Relaxed structures: WMoSi4

Biaxial strain was applied to WMoSi4 in the (001) plane. Positive strain is tensile. Indices refer to the conventional cell of the ordered crystal (P2). On the hexagonal axes of the simpler crystal in which Mo and W aren't told apart, (001) is of the type {10-10}. The atoms and the rest of the lattice relaxed, so that the only stress is the imposed one.

WMoSi4 (P2), -0.8% biaxial strain in the (001) plane, relaxed in PBEsol (GPAW):
{"group": "P2", "cell": {"a": 4.546, "b": 6.537, "c": 7.969, "beta": 90.05}, "sites": [["Mo", "1b", 0, 0.8331, 0.5], ["Mo", "2e", 0.2501, 0.5002, 0.2502], ["Si", "2e", 0.0006, 0.8327, 0.1642], ["Si", "2e", 0.2447, 0.5001, 0.9181], ["Si", "2e", 0.2459, 0.1673, 0.0827], ["Si", "2e", 0.2527, 0.1669, 0.4179], ["Si", "2e", 0.2539, 0.5005, 0.5812], ["Si", "2e", 0.4994, 0.8326, 0.3366], ["W", "1c", 0.5, 0.8331, 0], ["W", "2e", 0.2502, 0.1667, 0.7499]]}

WMoSi4 (P2), -1.6% biaxial strain in the (001) plane, relaxed in PBEsol (GPAW):
{"group": "P2", "cell": {"a": 4.509, "b": 6.485, "c": 8.005, "beta": 90.06}, "sites": [["Mo", "1b", 0, 0.8331, 0.5], ["Mo", "2e", 0.2501, 0.5002, 0.2502], ["Si", "2e", 0.0007, 0.8326, 0.164], ["Si", "2e", 0.2446, 0.5, 0.9181], ["Si", "2e", 0.2459, 0.1674, 0.0826], ["Si", "2e", 0.2527, 0.1669, 0.418], ["Si", "2e", 0.2539, 0.5004, 0.5812], ["Si", "2e", 0.4993, 0.8326, 0.3369], ["W", "1c", 0.5, 0.8331, 0], ["W", "2e", 0.2502, 0.1667, 0.7498]]}

WMoSi4 (P2), -2.4% biaxial strain in the (001) plane, relaxed in PBEsol (GPAW):
{"group": "P2", "cell": {"a": 4.473, "b": 6.432, "c": 8.045, "beta": 90.06}, "sites": [["Mo", "1b", 0, 0.8331, 0.5], ["Mo", "2e", 0.2501, 0.5003, 0.2503], ["Si", "2e", 0.0007, 0.8326, 0.1636], ["Si", "2e", 0.2446, 0.4999, 0.918], ["Si", "2e", 0.2458, 0.1675, 0.0826], ["Si", "2e", 0.2528, 0.167, 0.418], ["Si", "2e", 0.2539, 0.5004, 0.5812], ["Si", "2e", 0.4993, 0.8326, 0.3373], ["W", "1c", 0.5, 0.8331, 0], ["W", "2e", 0.2502, 0.1666, 0.7498]]}

WMoSi4 (P2), -2.4% biaxial strain in the (001) plane, other dimensions held, relaxed in PBEsol (GPAW):
{"group": "P2", "cell": {"a": 4.473, "b": 6.432, "c": 7.935, "beta": 90.05}, "sites": [["Mo", "1b", 0, 0.8331, 0.5], ["Mo", "2e", 0.2501, 0.5002, 0.2502], ["Si", "2e", 0.0007, 0.8326, 0.164], ["Si", "2e", 0.2445, 0.5, 0.9182], ["Si", "2e", 0.2456, 0.1675, 0.0825], ["Si", "2e", 0.2529, 0.167, 0.4181], ["Si", "2e", 0.254, 0.5005, 0.5811], ["Si", "2e", 0.4993, 0.8325, 0.337], ["W", "1c", 0.5, 0.8331, 0], ["W", "2e", 0.2503, 0.1667, 0.7498]]}
